Relaxed structures: SiC

In SiC, every Si atom was replaced by Nb, Sn or Hf. Each began in the structure of SiC, and the atoms and the lattice relaxed within its symmetry.

NbC (R3m), relaxed in PBEsol (VASP):
{"group": "R3m", "cell": {"a": 3.431, "c": 56.691}, "sites": [["C", "3a", 0, 0, 0.0365], ["C", "3a", 0, 0, 0.2267], ["C", "3a", 0, 0, 0.3212], ["C", "3a", 0, 0, 0.465], ["C", "3a", 0, 0, 0.6076], ["C", "3a", 0, 0, 0.7509], ["C", "3a", 0, 0, 0.8454], ["Nb", "3a", 0, 0, 0.1898], ["Nb", "3a", 0, 0, 0.2844], ["Nb", "3a", 0, 0, 0.4289], ["Nb", "3a", 0, 0, 0.5715], ["Nb", "3a", 0, 0, 0.7139], ["Nb", "3a", 0, 0, 0.8086], ["Nb", "3a", 0, 0, 0.9999]]}
